Relaxed structures: Pd2Au2Al

In Pd2Au2Al, one Al atom in 5 was replaced by Zn, In or Sn. All runs used one cell of 25 atoms, in which the atoms and the lattice relaxed.

Pd2Au2Al (I4/mmm), relaxed in r2SCAN (our DFT code):
{"group": "I4/mmm", "cell": {"a": 2.945, "c": 17.997}, "sites": [["Al", "2a", 0, 0, 0], ["Au", "4e", 0, 0, 0.1938], ["Pd", "4e", 0, 0, 0.4166]]}

Pd2Au2Al (I4/mmm), relaxed in PBEsol (our DFT code):
{"group": "I4/mmm", "cell": {"a": 2.928, "c": 17.803}, "sites": [["Al", "2a", 0, 0, 0], ["Au", "4e", 0, 0, 0.1944], ["Pd", "4e", 0, 0, 0.4156]]}

Pd2Au2Al (I4/mmm), relaxed in SOGGA (VASP):
{"group": "I4/mmm", "cell": {"a": 2.918, "c": 17.716}, "sites": [["Al", "2a", 0, 0, 0], ["Au", "4e", 0, 0, 0.1947], ["Pd", "4e", 0, 0, 0.415]]}

Pd2Au2Al (I4/mmm), relaxed in r2SCAN+D3(BJ) (our DFT code):
{"group": "I4/mmm", "cell": {"a": 2.927, "c": 17.891}, "sites": [["Al", "2a", 0, 0, 0], ["Au", "4e", 0, 0, 0.1939], ["Pd", "4e", 0, 0, 0.4164]]}

Pd2Au2Al (I4/mmm), relaxed in HSE06 (our DFT code):
{"group": "I4/mmm", "cell": {"a": 2.951, "c": 17.949}, "sites": [["Al", "2a", 0, 0, 0], ["Au", "4e", 0, 0, 0.1938], ["Pd", "4e", 0, 0, 0.4173]]}

Zn substituting for Al in Pd2Au2Al (I4/mmm), 1 in 5, relaxed in r2SCAN (our DFT code):
{"group": "I4/m", "cell": {"a": 6.551, "c": 18.158}, "sites": [["Al", "8h", 0.1026, 0.3017, 0.5], ["Au", "4e", 0, 0, 0.1933], ["Au", "16i", 0.1006, 0.2997, 0.306], ["Pd", "4e", 0, 0, 0.4171], ["Pd", "16i", 0.1017, 0.303, 0.0841], ["Zn", "2a", 0, 0, 0]]}

Zn substituting for Al in Pd2Au2Al (I4/mmm), 1 in 5, relaxed in PBEsol (our DFT code):
{"group": "I4/m", "cell": {"a": 6.506, "c": 17.983}, "sites": [["Al", "8h", 0.1031, 0.3019, 0.5], ["Au", "4e", 0, 0, 0.1939], ["Au", "16i", 0.1004, 0.2997, 0.3054], ["Pd", "4e", 0, 0, 0.4161], ["Pd", "16i", 0.1014, 0.3027, 0.0852], ["Zn", "2a", 0, 0, 0]]}

Zn substituting for Al in Pd2Au2Al (I4/mmm), 1 in 5, relaxed in SOGGA (VASP):
{"group": "I4/m", "cell": {"a": 6.48, "c": 17.909}, "sites": [["Al", "8h", 0.103, 0.3019, 0.5], ["Au", "4e", 0, 0, 0.1942], ["Au", "16i", 0.1003, 0.2997, 0.3052], ["Pd", "4e", 0, 0, 0.4155], ["Pd", "16i", 0.1013, 0.3025, 0.0858], ["Zn", "2a", 0, 0, 0]]}

Zn substituting for Al in Pd2Au2Al (I4/mmm), 1 in 5, relaxed in r2SCAN+D3(BJ) (our DFT code):
{"group": "I4/m", "cell": {"a": 6.511, "c": 18.048}, "sites": [["Al", "8h", 0.1025, 0.3017, 0.5], ["Au", "4e", 0, 0, 0.1934], ["Au", "16i", 0.1006, 0.2997, 0.3059], ["Pd", "4e", 0, 0, 0.4169], ["Pd", "16i", 0.1016, 0.3028, 0.0843], ["Zn", "2a", 0, 0, 0]]}

Zn substituting for Al in Pd2Au2Al (I4/mmm), 1 in 5, relaxed in HSE06 (our DFT code):
{"group": "I4/m", "cell": {"a": 6.566, "c": 18.12}, "sites": [["Al", "8h", 0.1033, 0.3018, 0.5], ["Au", "4e", 0, 0, 0.193], ["Au", "16i", 0.1007, 0.2996, 0.3059], ["Pd", "4e", 0, 0, 0.4177], ["Pd", "16i", 0.1021, 0.3041, 0.0836], ["Zn", "2a", 0, 0, 0]]}

In substituting for Al in Pd2Au2Al (I4/mmm), 1 in 5, relaxed in r2SCAN (our DFT code):
{"group": "I4/m", "cell": {"a": 6.685, "c": 17.787}, "sites": [["Al", "8h", 0.1003, 0.2982, 0.5], ["Au", "4e", 0, 0, 0.1922], ["Au", "16i", 0.1019, 0.2986, 0.3047], ["In", "2a", 0, 0, 0], ["Pd", "4e", 0, 0, 0.4158], ["Pd", "16i", 0.1051, 0.3114, 0.0861]]}

In substituting for Al in Pd2Au2Al (I4/mmm), 1 in 5, relaxed in PBEsol (our DFT code):
{"group": "I4/m", "cell": {"a": 6.645, "c": 17.589}, "sites": [["Al", "8h", 0.1008, 0.2985, 0.5], ["Au", "4e", 0, 0, 0.1928], ["Au", "16i", 0.1016, 0.2984, 0.3041], ["In", "2a", 0, 0, 0], ["Pd", "4e", 0, 0, 0.4149], ["Pd", "16i", 0.1046, 0.3111, 0.0872]]}

In substituting for Al in Pd2Au2Al (I4/mmm), 1 in 5, relaxed in SOGGA (VASP):
{"group": "I4/m", "cell": {"a": 6.618, "c": 17.515}, "sites": [["Al", "8h", 0.1007, 0.2986, 0.5], ["Au", "4e", 0, 0, 0.1931], ["Au", "16i", 0.1015, 0.2984, 0.3039], ["In", "2a", 0, 0, 0], ["Pd", "4e", 0, 0, 0.4143], ["Pd", "16i", 0.1043, 0.3106, 0.0879]]}

In substituting for Al in Pd2Au2Al (I4/mmm), 1 in 5, relaxed in r2SCAN+D3(BJ) (our DFT code):
{"group": "I4/m", "cell": {"a": 6.644, "c": 17.68}, "sites": [["Al", "8h", 0.1004, 0.2983, 0.5], ["Au", "4e", 0, 0, 0.1923], ["Au", "16i", 0.1018, 0.2985, 0.3046], ["In", "2a", 0, 0, 0], ["Pd", "4e", 0, 0, 0.4156], ["Pd", "16i", 0.1049, 0.3111, 0.0864]]}

In substituting for Al in Pd2Au2Al (I4/mmm), 1 in 5, relaxed in HSE06 (our DFT code):
{"group": "I4/m", "cell": {"a": 6.703, "c": 17.723}, "sites": [["Al", "8h", 0.1009, 0.2985, 0.5], ["Au", "4e", 0, 0, 0.192], ["Au", "16i", 0.1017, 0.2986, 0.3047], ["In", "2a", 0, 0, 0], ["Pd", "4e", 0, 0, 0.4165], ["Pd", "16i", 0.1053, 0.3117, 0.0855]]}

Sn substituting for Al in Pd2Au2Al (I4/mmm), 1 in 5, relaxed in r2SCAN (our DFT code):
{"group": "I4/m", "cell": {"a": 6.721, "c": 17.624}, "sites": [["Al", "8h", 0.0983, 0.2965, 0.5], ["Au", "4e", 0, 0, 0.1936], ["Au", "16i", 0.1015, 0.2991, 0.3048], ["Pd", "4e", 0, 0, 0.4153], ["Pd", "16i", 0.1037, 0.3097, 0.0856], ["Sn", "2a", 0, 0, 0]]}

Sn substituting for Al in Pd2Au2Al (I4/mmm), 1 in 5, relaxed in PBEsol (our DFT code):
{"group": "I4/m", "cell": {"a": 6.696, "c": 17.358}, "sites": [["Al", "8h", 0.0986, 0.2967, 0.5], ["Au", "4e", 0, 0, 0.194], ["Au", "16i", 0.1013, 0.2989, 0.3042], ["Pd", "4e", 0, 0, 0.4143], ["Pd", "16i", 0.1035, 0.3095, 0.0867], ["Sn", "2a", 0, 0, 0]]}

Sn substituting for Al in Pd2Au2Al (I4/mmm), 1 in 5, relaxed in SOGGA (VASP):
{"group": "I4/m", "cell": {"a": 6.673, "c": 17.268}, "sites": [["Al", "8h", 0.0988, 0.2968, 0.5], ["Au", "4e", 0, 0, 0.1942], ["Au", "16i", 0.1012, 0.2989, 0.304], ["Pd", "4e", 0, 0, 0.4137], ["Pd", "16i", 0.1032, 0.3092, 0.0873], ["Sn", "2a", 0, 0, 0]]}

Sn substituting for Al in Pd2Au2Al (I4/mmm), 1 in 5, relaxed in r2SCAN+D3(BJ) (our DFT code):
{"group": "I4/m", "cell": {"a": 6.683, "c": 17.507}, "sites": [["Al", "8h", 0.0985, 0.2966, 0.5], ["Au", "4e", 0, 0, 0.1936], ["Au", "16i", 0.1014, 0.299, 0.3047], ["Pd", "4e", 0, 0, 0.4151], ["Pd", "16i", 0.1036, 0.3096, 0.0859], ["Sn", "2a", 0, 0, 0]]}

Sn substituting for Al in Pd2Au2Al (I4/mmm), 1 in 5, relaxed in HSE06 (our DFT code):
{"group": "I4/m", "cell": {"a": 6.742, "c": 17.536}, "sites": [["Al", "8h", 0.0986, 0.2968, 0.5], ["Au", "4e", 0, 0, 0.1932], ["Au", "16i", 0.1009, 0.2989, 0.3049], ["Pd", "4e", 0, 0, 0.416], ["Pd", "16i", 0.1038, 0.3096, 0.085], ["Sn", "2a", 0, 0, 0]]}
